Relaxed structures: SnSi3Ge4

One point defect at a time was put into SnSi3Ge4: Si vacancy (site 1 of 6); Si-on-Ge antisite (site 5 of 8). The perfect cell has 48 atoms. Its lattice was held, and the atoms relaxed.

SnSi3Ge4 (P3m1), relaxed in PBE (GPAW):
{"group": "P3m1", "cell": {"a": 4.057, "c": 26.801}, "sites": [["Ge", "1b", "1/3", "2/3", 0.1356], ["Ge", "1b", "1/3", "2/3", 0.2294], ["Ge", "1b", "1/3", "2/3", 0.3962], ["Ge", "1b", "1/3", "2/3", 0.6355], ["Ge", "1b", "1/3", "2/3", 0.895], ["Ge", "1c", "2/3", "1/3", 0.0154], ["Ge", "1c", "2/3", "1/3", 0.5154], ["Ge", "1c", "2/3", "1/3", 0.7757], ["Si", "1b", "1/3", "2/3", 0.4865], ["Si", "1b", "1/3", "2/3", 0.9864], ["Si", "1c", "2/3", "1/3", 0.1069], ["Si", "1c", "2/3", "1/3", 0.258], ["Si", "1c", "2/3", "1/3", 0.6069], ["Si", "1c", "2/3", "1/3", 0.8661], ["Sn", "1b", "1/3", "2/3", 0.7353], ["Sn", "1c", "2/3", "1/3", 0.3558]]}

A neutral Si vacancy (site 1 of 6) in SnSi3Ge4 (P3m1), 48-atom cell, spin-polarized, relaxed in PBE (GPAW):
{"group": "P31m", "cell": {"a": 7.027, "c": 26.801}, "sites": [["Ge", "1a", 0, 0, 0.2228], ["Ge", "1a", 0, 0, 0.4854], ["Ge", "1a", 0, 0, 0.9731], ["Ge", "2b", "1/3", "2/3", 0.2213], ["Ge", "2b", "1/3", "2/3", 0.485], ["Ge", "2b", "1/3", "2/3", 0.982], ["Ge", "3c", 0, 0.664, 0.6058], ["Ge", "3c", 0, 0.6663, 0.3636], ["Ge", "3c", 0, 0.6699, 0.1012], ["Ge", "3c", 0, 0.6723, 0.776], ["Ge", "3c", 0, 0.6951, 0.871], ["Si", "1a", 0, 0, 0.1322], ["Si", "1a", 0, 0, 0.3931], ["Si", "1a", 0, 0, 0.7432], ["Si", "2b", "1/3", "2/3", 0.1303], ["Si", "2b", "1/3", "2/3", 0.3931], ["Si", "2b", "1/3", "2/3", 0.7473], ["Si", "2b", "1/3", "2/3", 0.8912], ["Si", "3c", 0, 0.6659, 0.515], ["Si", "3c", 0, 0.671, 0.0091], ["Sn", "1a", 0, 0, 0.6456], ["Sn", "2b", "1/3", "2/3", 0.6485], ["Sn", "3c", 0, 0.6653, 0.263]]}

A neutral Si-on-Ge antisite (site 5 of 8) in SnSi3Ge4 (P3m1), 48-atom cell, relaxed in PBE (GPAW):
{"group": "P31m", "cell": {"a": 7.027, "c": 26.801}, "sites": [["Ge", "1a", 0, 0, 0.2243], ["Ge", "1a", 0, 0, 0.9846], ["Ge", "2b", "1/3", "2/3", 0.2248], ["Ge", "2b", "1/3", "2/3", 0.4846], ["Ge", "2b", "1/3", "2/3", 0.9846], ["Ge", "3c", 0, 0.6663, 0.7704], ["Ge", "3c", 0, 0.6665, 0.8642], ["Ge", "3c", 0, 0.6665, 0.1052], ["Ge", "3c", 0, 0.6675, 0.365], ["Ge", "3c", 0, 0.6682, 0.6033], ["Si", "1a", 0, 0, 0.1339], ["Si", "1a", 0, 0, 0.395], ["Si", "1a", 0, 0, 0.4846], ["Si", "1a", 0, 0, 0.7421], ["Si", "1a", 0, 0, 0.893], ["Si", "2b", "1/3", "2/3", 0.1342], ["Si", "2b", "1/3", "2/3", 0.3932], ["Si", "2b", "1/3", "2/3", 0.7415], ["Si", "2b", "1/3", "2/3", 0.8931], ["Si", "3c", 0, 0.6666, 0.0137], ["Si", "3c", 0, 0.6729, 0.5128], ["Sn", "1a", 0, 0, 0.6445], ["Sn", "2b", "1/3", "2/3", 0.6435], ["Sn", "3c", 0, 0.6675, 0.2651]]}
